Relaxed structures: YHf2Zr

Hydrostatic pressure was applied to YHf2Zr. The atoms and the lattice relaxed at each pressure.

YHf2Zr (P-6m2), relaxed in LAK (VASP):
{"group": "P-6m2", "cell": {"a": 3.357, "c": 10.656}, "sites": [["Hf", "2h", "1/3", "2/3", 0.2366], ["Y", "1b", 0, 0, 0.5], ["Zr", "1a", 0, 0, 0]]}

YHf2Zr (P-6m2), relaxed in vdW-DF-C09 (SIESTA):
{"group": "P-6m2", "cell": {"a": 3.24, "c": 10.346}, "sites": [["Hf", "2h", "1/3", "2/3", 0.2383], ["Y", "1b", 0, 0, 0.5], ["Zr", "1a", 0, 0, 0]]}

YHf2Zr (P-6m2), at 0.5 GPa, relaxed in PBEsol (VASP):
{"group": "P-6m2", "cell": {"a": 3.236, "c": 10.32}, "sites": [["Hf", "2h", "1/3", "2/3", 0.238], ["Y", "1b", 0, 0, 0.5], ["Zr", "1a", 0, 0, 0]]}

YHf2Zr (P-6m2), at 0.5 GPa, relaxed in LAK (VASP):
{"group": "P-6m2", "cell": {"a": 3.35, "c": 10.634}, "sites": [["Hf", "2h", "1/3", "2/3", 0.2367], ["Y", "1b", 0, 0, 0.5], ["Zr", "1a", 0, 0, 0]]}

YHf2Zr (P-6m2), at 0.5 GPa, relaxed in vdW-DF-C09 (SIESTA):
{"group": "P-6m2", "cell": {"a": 3.234, "c": 10.329}, "sites": [["Hf", "2h", "1/3", "2/3", 0.2385], ["Y", "1b", 0, 0, 0.5], ["Zr", "1a", 0, 0, 0]]}

YHf2Zr (P-6m2), at 1 GPa, relaxed in PBEsol (VASP):
{"group": "P-6m2", "cell": {"a": 3.229, "c": 10.301}, "sites": [["Hf", "2h", "1/3", "2/3", 0.2382], ["Y", "1b", 0, 0, 0.5], ["Zr", "1a", 0, 0, 0]]}

YHf2Zr (P-6m2), at 1 GPa, relaxed in LAK (VASP):
{"group": "P-6m2", "cell": {"a": 3.343, "c": 10.613}, "sites": [["Hf", "2h", "1/3", "2/3", 0.2369], ["Y", "1b", 0, 0, 0.5], ["Zr", "1a", 0, 0, 0]]}

YHf2Zr (P-6m2), at 1 GPa, relaxed in vdW-DF-C09 (SIESTA):
{"group": "P-6m2", "cell": {"a": 3.228, "c": 10.312}, "sites": [["Hf", "2h", "1/3", "2/3", 0.2386], ["Y", "1b", 0, 0, 0.5], ["Zr", "1a", 0, 0, 0]]}

YHf2Zr (P-6m2), at 1.5 GPa, relaxed in PBEsol (VASP):
{"group": "P-6m2", "cell": {"a": 3.223, "c": 10.284}, "sites": [["Hf", "2h", "1/3", "2/3", 0.2384], ["Y", "1b", 0, 0, 0.5], ["Zr", "1a", 0, 0, 0]]}

YHf2Zr (P-6m2), at 1.5 GPa, relaxed in LAK (VASP):
{"group": "P-6m2", "cell": {"a": 3.337, "c": 10.593}, "sites": [["Hf", "2h", "1/3", "2/3", 0.237], ["Y", "1b", 0, 0, 0.5], ["Zr", "1a", 0, 0, 0]]}

YHf2Zr (P-6m2), at 1.5 GPa, relaxed in vdW-DF-C09 (SIESTA):
{"group": "P-6m2", "cell": {"a": 3.222, "c": 10.295}, "sites": [["Hf", "2h", "1/3", "2/3", 0.2388], ["Y", "1b", 0, 0, 0.5], ["Zr", "1a", 0, 0, 0]]}
